Relaxed structures: InGaSeTe

The amount of Hg in strained InGaSeTe was varied, by putting it in place of one In atom in cells of 28 and 16 atoms. In each cell the atoms and the lattice normal to the strained plane relaxed.

InGaSeTe (R3m), under -2.4% of biaxial strain in the (0001) plane (on the ordered crystal's own axes), relaxed in PBE+D3(BJ) (GPAW):
{"group": "R3m", "cell": {"a": 3.962, "c": 25.192}, "sites": [["Ga", "3a", 0, 0, 0.0044], ["In", "3a", 0, 0, 0.1079], ["Se", "3a", 0, 0, 0.8273], ["Te", "3a", 0, 0, 0.6181]]}

Hg substituting for In in InGaSeTe (R3m), under -2.4% of biaxial strain in the (0001) plane (on the ordered crystal's own axes), 14.3% Hg, relaxed in PBE+D3(BJ) (GPAW):
{"group": "R3", "cell": {"a": 10.483, "c": 24.798}, "sites": [["Ga", "3a", 0, 0, 0.9983], ["Ga", "9b", 0.0472, 0.2385, 0.6624], ["Ga", "9b", 0.1433, 0.715, 0.9958], ["Hg", "3a", 0, 0, 0.8966], ["In", "9b", 0.0465, 0.2415, 0.5572], ["In", "9b", 0.1436, 0.718, 0.8905], ["Se", "3a", 0, 0, 0.1719], ["Se", "9b", 0.048, 0.2389, 0.8373], ["Se", "9b", 0.1414, 0.7121, 0.1723], ["Te", "3a", 0, 0, 0.3827], ["Te", "9b", 0.0475, 0.2398, 0.0506], ["Te", "9b", 0.1425, 0.7136, 0.3826]]}

Hg substituting for In in InGaSeTe (R3m), under -2.4% of biaxial strain in the (0001) plane (on the ordered crystal's own axes), 25% Hg, relaxed in PBE+D3(BJ) (GPAW):
{"group": "R3m", "cell": {"a": 7.924, "c": 24.454}, "sites": [["Ga", "3a", 0, 0, 0.9997], ["Ga", "9b", 0.1678, 0.3355, 0.3291], ["Hg", "3a", 0, 0, 0.8972], ["In", "9b", 0.1706, 0.3413, 0.2219], ["Se", "3a", 0, 0, 0.1723], ["Se", "9b", 0.1682, 0.3364, 0.5028], ["Te", "3a", 0, 0, 0.3827], ["Te", "9b", 0.0035, 0.5018, 0.3852]]}
